Tetragonal BaTiGa2Ge from first principles

BaTiGa2Ge was modelled from BaMnGa2Ge (P4/mmm) by replacing Mn by Ti.

Method
We optimised the atoms and lattice with plane-wave r2SCAN in our DFT code, keeping the symmetry. For comparison we relaxed it with the hybrid HSE06 (our DFT code), PBEsol (our DFT code) and the machine-learned potential PET-OMat-S.

Computing times, on virtual CPUs of a shared AMD EPYC server
Method | k-points | One run
r2SCAN (our DFT code) | 8×8×8 | 61 s on 1 CPU
PBEsol (our DFT code) | 8×8×8 | 38 s on 1 CPU
r2SCAN+rVV10 (our DFT code) | 8×8×8 | 86 s on 2 CPUs
mTASK (VASP) | 8×8×8 | not given
HSE06 (our DFT code) | 7×7×7 | 36 s on 4 CPUs
HISS (our DFT code) | 7×7×7 | 33 s on 4 CPUs
PET-OMat-S | n/a | under 1 s on 1 CPU
PBEsol+DMFT (w2dynamics) | 8×8×8 | not given
One run is the wall time to compute the 5-atom cell from scratch, at fixed geometry with those k-points, plus any analysis of its bands, orbitals and charges, which differs between methods. DMFT's k-points and times are for primitive cells, which can have fewer atoms, and one run covers its bands and all the iterations of its loop.

A machine-learned potential finds that this structure, once disturbed, distorts and gains at least 59 meV per atom. HSE06 tends to make a metal's bands too wide and its moments too large, so a GGA is often nearer to measurement. The density of states is a broadened average over interpolated bands, and can be 20% or more from the value at the Fermi level itself.

Structure
data_BaTiGa2Ge
_symmetry_space_group_name_H-M 'P4/mmm'
_symmetry_Int_Tables_number 123
_cell_length_a 5.057
_cell_length_b 5.057
_cell_length_c 4.974
_cell_angle_alpha 90
_cell_angle_beta 90
_cell_angle_gamma 90
loop_
_atom_site_label
_atom_site_fract_x
_atom_site_fract_y
_atom_site_fract_z
Ti1 0.5 0.5 0.5
Ga1 0 0.5 0.5
Ge1 0.5 0.5 0
Ba1 0 0 0

Stability
At 0 K, r2SCAN finds it unstable, with imaginary vibration at the zone centre (down to 41i cm⁻¹).

Properties
Property | r2SCAN | HSE06 | PBEsol | PET-OMat-S
Formation energy (eV/atom) | −0.361 | −0.332 | −0.321 | −0.296
Volume per atom (Å³) | 25.44 | 25.46 | 24.54 | 25.89
Bulk modulus (GPa) | n/a | 53 | 56 | 48
Density of states at E_F (states/eV per atom) | 0.47 | 0.32 | 0.55 | n/a
Shear modulus (GPa) | n/a | 26 | 28 | 23
Debye temperature from elasticity (K) | n/a | 254 | 260 | 240
Highest phonon at Γ (cm⁻¹) | 358 | 371 | 366 | 335

It has no band gap in r2SCAN, and the states at the Fermi level are mainly Ti d and Ga p. It has none in HSE06 or HISS either. Dynamical mean-field theory (PBEsol+DMFT in w2dynamics; U = 3.7 eV and J = 0.57 eV on Ti d) describes the paramagnet at 600 K. Such results depend on U and J. The paramagnet is a Fermi liquid. It has a mass enhancement of 1.1 and no large unscreened d moment.